Nb2W2S5TeSe2 (Pm)

Nb2W2S5TeSe2 was derived from Nb2W2S5Se3 (Pm; itself made from WS2 by substitution) by replacing 33.3% of the Se by Te in an ordered pattern.

The geometry is from r2SCAN+D3(BJ) (VASP, 450 eV cutoff) under symmetry constraints. Values from PBE+D3(BJ) (VASP) follow a separate relaxation.

Computing times, on virtual CPUs of a shared server
Method | k-points | One run
r2SCAN+D3(BJ) (VASP) | 5×9×3 | not given
r2SCAN+D3(BJ) (GPAW) | 5×9×3 | 10 min on 8 CPUs
PBE+D3(BJ) (VASP) | 5×9×3 | not given
MS2 (GPAW) | 5×9×3 | 14 min on 8 CPUs
One run is the wall time to compute the 12-atom cell from scratch, at fixed geometry with those k-points, plus any analysis of its bands, orbitals and charges, which differs between methods.

The density of states is a broadened average over interpolated bands, and can be 20% or more from the value at the Fermi level itself. The formation energy's elemental references include the S8 molecule. A review of the runs doubts the density of states, as the average over energy may be far from the value at the Fermi level itself, and can even change the other way.

The crystal is monoclinic (Pm). Its primitive cell in POSCAR format:
Nb2W2S5TeSe2
1.0
5.7296 0 0.0275
0 3.2568 0
0.062 0 13.119
S Te Se Nb W
5 1 2 2 2
Direct
0.1622 0.5 0.8788
0.8367 0.5 0.3602
0.6604 0 0.6455
0.3417 0 0.1298
0.3384 0 0.3627
0.1572 0.5 0.5991
0.844 0.5 0.1175
0.6554 0 0.8924
0.8348 0.5 0.7604
0.3241 0 0.7619
0.1759 0.5 0.2462
0.6692 0 0.2454

Property | r2SCAN+D3(BJ) | PBE+D3(BJ)
Formation energy (eV/atom) | −0.917 | −0.853
Volume per atom (Å³) | 20.40 | 19.63
Density of states within 0.4 eV of E_F (states/eV per atom) | 0.32 | 0.34

It has no band gap in r2SCAN+D3(BJ), and the states at the Fermi level are mainly Nb d. The tight-binding model GFN1-xTB disagrees on the volume per atom, giving 17.27 Å³.